Relaxed structures: Bi2CTe

In Bi2CTe, every Te atom was replaced by S or Se. Each began in the structure of Bi2CTe, and the atoms and the lattice relaxed within its symmetry.

Bi2CSe (Cm), held on the lattice of Bi2CTe, relaxed in PBE (VASP):
{"group": "Cm", "cell": {"a": 7.307, "b": 3.951, "c": 7.516, "beta": 108.45}, "sites": [["Bi", "2a", 0.3212, 0.5, 0.5641], ["Bi", "2a", 0.3549, 0, 0.1669], ["C", "2a", 0.1702, 0, 0.3805], ["Se", "2a", 0.1537, 0.5, 0.8885]]}
